Relaxed structures: SrMoO4

The amount of Y in SrMoO4 was varied, by putting it in place of one Mo atom in cells of 48 and 24 atoms. In each cell the atoms and the lattice relaxed.

Y substituting for Mo in SrMoO4 (I41/a), 12.5% Y, spin-polarized, relaxed in HSE06:
{"group": "I-4", "cell": {"a": 7.757, "c": 24.076}, "sites": [["Mo", "2a", 0, 0, 0], ["Mo", "2b", 0, 0, 0.5], ["Mo", "2c", 0, 0.5, 0.25], ["Mo", "8g", 0.2427, 0.2558, 0.6241], ["O", "8g", 0.0459, 0.8156, 0.04], ["O", "8g", 0.0494, 0.3176, 0.2906], ["O", "8g", 0.0507, 0.8167, 0.5401], ["O", "8g", 0.0587, 0.2181, 0.6661], ["O", "8g", 0.0623, 0.6992, 0.9174], ["O", "8g", 0.063, 0.2719, 0.795], ["O", "8g", 0.0696, 0.7063, 0.4148], ["O", "8g", 0.0767, 0.1974, 0.1648], ["Sr", "4e", 0, 0, 0.2524], ["Sr", "4f", 0, 0.5, 0.0004], ["Sr", "8g", 0.2397, 0.7473, 0.1233], ["Y", "2d", 0, 0.5, 0.75]]}

Y substituting for Mo in SrMoO4 (I41/a), 12.5% Y, spin-polarized, relaxed in PBEsol:
{"group": "I-4", "cell": {"a": 7.68, "c": 23.716}, "sites": [["Mo", "2a", 0, 0, 0], ["Mo", "2b", 0, 0, 0.5], ["Mo", "2c", 0, 0.5, 0.25], ["Mo", "8g", 0.2401, 0.2581, 0.6252], ["O", "8g", 0.0412, 0.2715, 0.799], ["O", "8g", 0.0442, 0.812, 0.0412], ["O", "8g", 0.0496, 0.314, 0.2915], ["O", "8g", 0.0501, 0.8127, 0.5409], ["O", "8g", 0.0513, 0.2181, 0.6673], ["O", "8g", 0.0597, 0.7007, 0.9189], ["O", "8g", 0.0687, 0.7098, 0.4146], ["O", "8g", 0.0724, 0.2015, 0.1669], ["Sr", "4e", 0, 0, 0.2515], ["Sr", "4f", 0, 0.5, 0.0015], ["Sr", "8g", 0.2415, 0.7509, 0.1242], ["Y", "2d", 0, 0.5, 0.75]]}

Y substituting for Mo in SrMoO4 (I41/a), 12.5% Y, spin-polarized, relaxed in r2SCAN:
{"group": "I-4", "cell": {"a": 7.733, "c": 23.92}, "sites": [["Mo", "2a", 0, 0, 0], ["Mo", "2b", 0, 0, 0.5], ["Mo", "2c", 0, 0.5, 0.25], ["Mo", "8g", 0.2422, 0.2567, 0.6244], ["O", "8g", 0.0438, 0.8131, 0.0407], ["O", "8g", 0.0487, 0.3153, 0.2912], ["O", "8g", 0.0491, 0.8141, 0.5406], ["O", "8g", 0.0549, 0.2712, 0.7968], ["O", "8g", 0.0557, 0.2198, 0.6668], ["O", "8g", 0.0599, 0.7012, 0.9182], ["O", "8g", 0.0683, 0.7085, 0.4151], ["O", "8g", 0.0741, 0.1998, 0.1658], ["Sr", "4e", 0, 0, 0.2522], ["Sr", "4f", 0, 0.5, 0.0008], ["Sr", "8g", 0.2405, 0.7479, 0.1234], ["Y", "2d", 0, 0.5, 0.75]]}

Y substituting for Mo in SrMoO4 (I41/a), 12.5% Y, spin-polarized, relaxed in r2SCAN+D3(BJ):
{"group": "I-4", "cell": {"a": 7.702, "c": 23.787}, "sites": [["Mo", "2a", 0, 0, 0], ["Mo", "2b", 0, 0, 0.5], ["Mo", "2c", 0, 0.5, 0.25], ["Mo", "8g", 0.2422, 0.2571, 0.6244], ["O", "8g", 0.0428, 0.8122, 0.0409], ["O", "8g", 0.0481, 0.3144, 0.2914], ["O", "8g", 0.0485, 0.8132, 0.5408], ["O", "8g", 0.0529, 0.2708, 0.7974], ["O", "8g", 0.0547, 0.2209, 0.6671], ["O", "8g", 0.0589, 0.7022, 0.9184], ["O", "8g", 0.0679, 0.7094, 0.4153], ["O", "8g", 0.073, 0.2008, 0.1661], ["Sr", "4e", 0, 0, 0.2523], ["Sr", "4f", 0, 0.5, 0.001], ["Sr", "8g", 0.2406, 0.7477, 0.1234], ["Y", "2d", 0, 0.5, 0.75]]}

Y substituting for Mo in SrMoO4 (I41/a), 12.5% Y, spin-polarized, relaxed in HISS:
{"group": "I-4", "cell": {"a": 7.725, "c": 23.847}, "sites": [["Mo", "2a", 0, 0, 0], ["Mo", "2b", 0, 0, 0.5], ["Mo", "2c", 0, 0.5, 0.25], ["Mo", "8g", 0.2435, 0.2563, 0.6239], ["O", "8g", 0.0436, 0.8153, 0.0402], ["O", "8g", 0.047, 0.3174, 0.2908], ["O", "8g", 0.0487, 0.8165, 0.5403], ["O", "8g", 0.0595, 0.2214, 0.6662], ["O", "8g", 0.0615, 0.7016, 0.9177], ["O", "8g", 0.0646, 0.2709, 0.795], ["O", "8g", 0.0698, 0.7082, 0.4152], ["O", "8g", 0.0759, 0.1992, 0.1647], ["Sr", "4e", 0, 0, 0.2529], ["Sr", "4f", 0, 0.5, 0.0003], ["Sr", "8g", 0.2397, 0.7459, 0.1229], ["Y", "2d", 0, 0.5, 0.75]]}

Y substituting for Mo in SrMoO4 (I41/a), 25% Y, spin-polarized, relaxed in HSE06:
24
Lattice="-2.8088 2.6934 -6.0028 -2.8088 2.6934 6.0028 5.7123 5.4868 0" pbc="T T T"
Sr 2.825 8.107 -5.987
Mo 0.048 5.36 -5.917
O 1.308 6.224 -5.058
O -1.134 4.489 -4.878
Sr -2.785 5.412 -2.989
Sr 2.88 5.462 -2.947
O 0.821 6.896 -2.053
O -0.843 4.215 -1.944
O -3.55 3.948 -0.972
O -2.021 6.875 -0.972
O 2.005 3.842 -0.907
O 3.754 7.081 -0.907
Sr 0.126 5.51 0.016
Mo -2.81 2.77 0.086
O 1.642 7.393 0.945
O -1.627 3.642 1.124
O -4.402 4.366 1.854
O -1.168 6.458 1.854
O 1.608 4.686 2.022
O 4.152 6.238 2.022
Y -2.785 5.412 2.622
Mo 2.88 5.462 2.969
O 2.13 6.721 3.95
O -1.918 3.915 4.059

Y substituting for Mo in SrMoO4 (I41/a), 25% Y, spin-polarized, relaxed in PBEsol:
24
Lattice="-2.6896 2.8764 -5.9301 -2.6896 2.8764 5.9301 5.161 5.537 0" pbc="T T T"
O 0.965 6.367 -5.183
O -1.348 4.823 -4.839
Mo -0.164 8.467 -2.943
Y -0.055 2.822 -2.709
O 0.593 7.114 -2.048
O -1.321 4.236 -1.56
O -3.488 4.119 -1.112
O -2.001 7.279 -1.112
O 1.494 4.038 -1.014
O 3.558 7.144 -1.014
Mo 2.349 2.709 -0.143
Mo -2.458 2.936 -0.143
Sr -0.16 5.774 0.053
Sr -0.167 11.161 0.053
O 1.397 7.692 0.747
O -1.451 3.699 1.091
O -4.111 4.741 1.938
O -1.377 6.657 1.938
O 1.273 4.883 1.959
O 3.779 6.299 1.959
Sr -0.055 2.822 2.932
Sr -0.164 8.467 2.897
O 1.769 6.945 3.882
O -1.477 4.286 4.37

Y substituting for Mo in SrMoO4 (I41/a), 25% Y, spin-polarized, relaxed in r2SCAN:
24
Lattice="-2.8 2.6889 -5.9518 -2.8 2.6889 5.9518 5.6851 5.4679 0" pbc="T T T"
Mo 0.032 5.337 -5.869
Sr 2.828 8.089 -5.938
O 1.28 6.23 -4.985
O -1.167 4.454 -4.84
Sr 2.864 5.445 -2.908
O 0.824 6.875 -2.026
O -0.896 4.184 -1.89
O -3.564 3.94 -0.986
O -1.994 6.861 -0.986
O 1.974 3.829 -0.927
O 3.753 7.062 -0.927
Sr 0.1 5.491 0.014
Mo -2.79 2.775 0.083
O 1.648 7.35 0.967
O -1.59 3.658 1.112
O -4.353 4.312 1.814
O -1.204 6.488 1.814
O 1.581 4.653 1.984
O 4.147 6.238 1.984
Y -2.779 5.4 2.665
Mo 2.864 5.445 2.932
Sr 0.021 2.711 2.973
O 2.103 6.705 3.926
O -1.862 3.928 4.062

Y substituting for Mo in SrMoO4 (I41/a), 25% Y, spin-polarized, relaxed in r2SCAN+D3(BJ):
24
Lattice="-2.7896 2.6692 -5.9099 -2.7896 2.6692 5.9099 5.6777 5.4419 0" pbc="T T T"
Sr 2.828 8.056 -5.897
O 1.283 6.221 -4.941
O -1.16 4.413 -4.8
Sr -2.765 5.364 -2.953
Sr 2.863 5.416 -2.882
O 0.838 6.831 -2.007
O -0.897 4.137 -1.866
O -3.574 3.914 -0.98
O -1.956 6.815 -0.98
O 1.976 3.795 -0.928
O 3.751 7.037 -0.928
Sr 0.11 5.446 0.013
Mo -2.791 2.761 0.093
Mo -2.739 7.967 0.093
O 1.655 7.281 0.969
O -1.581 3.646 1.11
O -4.32 4.251 1.78
O -1.21 6.478 1.78
O 1.581 4.613 1.969
O 4.146 6.219 1.969
Y -2.765 5.364 2.621
Mo 2.863 5.416 2.908
O 2.099 6.67 3.903
O -1.844 3.922 4.044
